Relaxed structures: RhPdAs

The outermost plane of Pd on both faces of a (10-10) film of RhPdAs was replaced by Ni, Cu or Pt. The film has 18 atoms in its cell. They relaxed, at the in-plane lattice that an earlier step gave it.

A (10-10) film of RhPdAs, about 11 Å thick (on the ordered crystal's own axes), relaxed in PBEsol:
18
Lattice="6.4239 0 0 0 3.663 0 0 0 22.9793" pbc="T T F"
Pd 1.611 1.831 6.686
As 6.378 0 6.859
Rh 4.021 0 7.27
As 3.246 1.831 8.647
Pd 5.8 1.831 8.592
Rh 1.553 0 8.79
Rh 4.148 0 10.141
As 0.063 0 10.617
Pd 2.088 1.831 10.954
Pd 5.3 1.831 12.025
As 3.275 0 12.363
Rh 0.937 0 12.838
Rh 4.765 0 14.189
As 0.034 1.831 14.332
Pd 2.588 1.831 14.387
Rh 0.809 0 15.709
As 3.166 0 16.121
Pd 4.822 1.831 16.293

A (10-10) film of RhPdAs, about 11 Å thick (on the ordered crystal's own axes), relaxed in r2SCAN:
18
Lattice="6.4239 0 0 0 3.663 0 0 0 22.9793" pbc="T T F"
Pd 1.616 1.831 6.607
As 6.374 0 6.793
Rh 4.015 0 7.211
Pd 5.799 1.831 8.518
As 3.241 1.831 8.604
Rh 1.539 0 8.76
Rh 4.157 0 10.12
As 0.073 0 10.619
Pd 2.093 1.831 10.949
Pd 5.305 1.831 12.03
As 3.285 0 12.36
Rh 0.946 0 12.859
Rh 4.751 0 14.22
As 0.029 1.831 14.375
Pd 2.587 1.831 14.461
Rh 0.803 0 15.768
As 3.162 0 16.186
Pd 4.828 1.831 16.372

A (10-10) film of RhPdAs, about 11 Å thick (on the ordered crystal's own axes), with Ni for the outermost Pd, relaxed in PBEsol:
18
Lattice="6.4239 0 0 0 3.663 0 0 0 22.6068" pbc="T T F"
As 0.026 0 6.653
Ni 1.439 1.831 6.76
Rh 4.085 0 7.113
As 3.241 1.831 8.436
Pd 5.821 1.831 8.508
Rh 1.592 0 8.587
Rh 4.145 0 9.972
As 0.067 0 10.414
Pd 2.068 1.831 10.752
Pd 5.28 1.831 11.854
As 3.279 0 12.193
Rh 0.933 0 12.634
Rh 4.804 0 14.02
Pd 2.609 1.831 14.099
As 0.029 1.831 14.17
Rh 0.873 0 15.494
Ni 4.651 1.831 15.847
As 3.238 0 15.954

A (10-10) film of RhPdAs, about 11 Å thick (on the ordered crystal's own axes), with Ni for the outermost Pd, relaxed in r2SCAN:
18
Lattice="6.4239 0 0 0 3.663 0 0 0 22.6068" pbc="T T F"
As 0.033 0 6.579
Ni 1.419 1.831 6.701
Rh 4.095 0 7.065
As 3.241 1.831 8.398
Rh 1.592 0 8.538
Pd 5.822 1.831 8.485
Rh 4.148 0 9.967
As 0.077 0 10.402
Pd 2.057 1.831 10.732
Pd 5.268 1.831 11.875
As 3.289 0 12.205
Rh 0.936 0 12.64
Rh 4.804 0 14.069
Pd 2.61 1.831 14.122
As 0.029 1.831 14.209
Rh 0.883 0 15.542
Ni 4.631 1.831 15.906
As 3.245 0 16.028

A (10-10) film of RhPdAs, about 11 Å thick (on the ordered crystal's own axes), with Cu for the outermost Pd, relaxed in PBEsol:
18
Lattice="6.4239 0 0 0 3.663 0 0 0 22.6068" pbc="T T F"
As 6.382 0 6.639
Cu 1.572 1.831 6.694
Rh 4.01 0 7.097
Pd 5.807 1.831 8.389
As 3.266 1.831 8.489
Rh 1.565 0 8.581
Rh 4.149 0 9.96
As 0.072 0 10.412
Pd 2.085 1.831 10.772
Pd 5.297 1.831 11.835
As 3.284 0 12.194
Rh 0.937 0 12.647
Rh 4.777 0 14.026
As 0.054 1.831 14.118
Pd 2.595 1.831 14.218
Rh 0.798 0 15.51
Cu 4.784 1.831 15.913
As 3.17 0 15.968

A (10-10) film of RhPdAs, about 11 Å thick (on the ordered crystal's own axes), with Cu for the outermost Pd, relaxed in r2SCAN:
18
Lattice="6.4239 0 0 0 3.663 0 0 0 22.6068" pbc="T T F"
As 6.38 0 6.572
Cu 1.574 1.831 6.638
Rh 3.998 0 7.037
Pd 5.805 1.831 8.317
As 3.263 1.831 8.447
Rh 1.558 0 8.554
Rh 4.158 0 9.938
As 0.083 0 10.415
Pd 2.088 1.831 10.768
Pd 5.3 1.831 11.839
As 3.295 0 12.192
Rh 0.946 0 12.669
Rh 4.77 0 14.053
As 0.051 1.831 14.16
Pd 2.593 1.831 14.29
Rh 0.786 0 15.57
As 3.168 0 16.035
Cu 4.786 1.831 15.969

A (10-10) film of RhPdAs, about 11 Å thick (on the ordered crystal's own axes), with Pt for the outermost Pd, relaxed in PBEsol:
18
Lattice="6.4239 0 0 0 3.663 0 0 0 22.6068" pbc="T T F"
Pt 1.557 1.831 6.55
As 6.373 0 6.562
Rh 3.994 0 7.065
Pd 5.798 1.831 8.443
As 3.275 1.831 8.474
Rh 1.578 0 8.605
Rh 4.161 0 9.964
As 0.076 0 10.418
Pd 2.097 1.831 10.767
Pd 5.309 1.831 11.84
As 3.288 0 12.189
Rh 0.949 0 12.643
Rh 4.789 0 14.002
As 0.063 1.831 14.133
Pd 2.586 1.831 14.164
Rh 0.782 0 15.542
As 3.161 0 16.045
Pt 4.769 1.831 16.057

A (10-10) film of RhPdAs, about 11 Å thick (on the ordered crystal's own axes), with Pt for the outermost Pd, relaxed in r2SCAN:
18
Lattice="6.4239 0 0 0 3.663 0 0 0 22.6068" pbc="T T F"
As 6.37 0 6.473
Pt 1.537 1.831 6.489
Rh 3.995 0 7.007
As 3.272 1.831 8.43
Pd 5.794 1.831 8.397
Rh 1.577 0 8.574
Rh 4.17 0 9.951
As 0.088 0 10.413
Pd 2.105 1.831 10.761
Pd 5.317 1.831 11.846
As 3.299 0 12.194
Rh 0.958 0 12.656
Rh 4.789 0 14.033
As 0.06 1.831 14.177
Pd 2.582 1.831 14.21
Rh 0.783 0 15.6
As 3.158 0 16.134
Pt 4.749 1.831 16.118
